Relaxed structures: MoSSe

One point defect at a time was put into a sheet of MoSSe: S vacancy; Se-on-S antisite. The perfect cell has 36 atoms. Its lattice was held, and the atoms relaxed.

A neutral S vacancy in a sheet of MoSSe, 36-atom cell, relaxed in PBE (Quantum ESPRESSO):
35
Lattice="-9.7465 5.6271 0 0 -11.2542 0 0 0 16.2364" pbc="T T F"
S -1.55 -10.32 6.512
S -3.229 -7.515 6.494
S -6.532 -7.436 6.512
S -4.948 -4.693 6.512
S -1.624 -4.689 6.478
S -9.706 -1.939 6.512
S -6.538 -1.939 6.512
S -3.269 -1.887 6.494
S -4.873 0.938 6.478
S -8.122 0.961 6.494
S -9.712 3.818 6.512
Mo -1.595 -8.458 8.033
Mo -4.876 -8.436 8.009
Mo -3.254 -5.627 8.009
Mo -4.903 -2.831 8.033
Mo -1.622 -2.809 8.009
Mo -9.744 -0.005 8.009
Mo -6.5 -0.005 8.009
Mo -3.244 0 8.009
Mo -8.122 2.848 8.033
Mo -9.712 -5.607 8.074
Mo -6.532 -5.607 8.074
Mo -8.122 -2.853 8.074
Se -6.485 -7.491 9.743
Se -3.247 -7.504 9.709
Se -4.877 -4.706 9.743
Se -1.624 -4.689 9.708
Se -9.73 -1.871 9.743
Se -6.514 -1.871 9.743
Se -3.251 -1.877 9.709
Se -0.012 -1.864 9.743
Se -8.122 0.94 9.709
Se -4.873 0.938 9.708
Se -1.62 0.921 9.743
Se -8.122 -4.689 9.773

A neutral Se-on-S antisite in a sheet of MoSSe, 36-atom cell, relaxed in PBE (Quantum ESPRESSO):
36
Lattice="-9.7465 5.6271 0 0 -11.2542 0 0 0 16.2364" pbc="T T F"
Se -8.122 -4.689 6.32
S -3.251 -7.502 6.511
S -0.012 -7.487 6.504
S -4.854 -4.687 6.504
S -1.624 -4.689 6.512
S -6.486 -1.86 6.504
S -3.247 -1.875 6.511
S -0.008 -1.894 6.504
S -8.122 0.936 6.511
S -4.873 0.938 6.512
S -1.644 0.94 6.504
S -6.49 3.733 6.504
Mo -1.627 -8.439 8.035
Mo -6.477 -5.639 8.018
Mo -3.245 -5.627 8.041
Mo -0.002 -5.624 8.041
Mo -8.122 -2.79 8.018
Mo -4.871 -2.812 8.035
Mo -1.626 -2.817 8.041
Mo -6.496 0.003 8.041
Mo -3.253 0 8.041
Mo -0.021 -0.012 8.018
Mo -8.122 2.811 8.035
Mo -4.871 2.81 8.041
Se -6.498 -7.5 9.738
Se -3.246 -7.504 9.745
Se -8.122 -4.689 9.688
Se -4.876 -4.69 9.738
Se -1.624 -4.689 9.749
Se -9.745 -1.877 9.738
Se -6.499 -1.877 9.738
Se -3.251 -1.877 9.745
Se 0 -1.873 9.738
Se -8.122 0.941 9.745
Se -4.873 0.938 9.749
Se -1.622 0.937 9.738
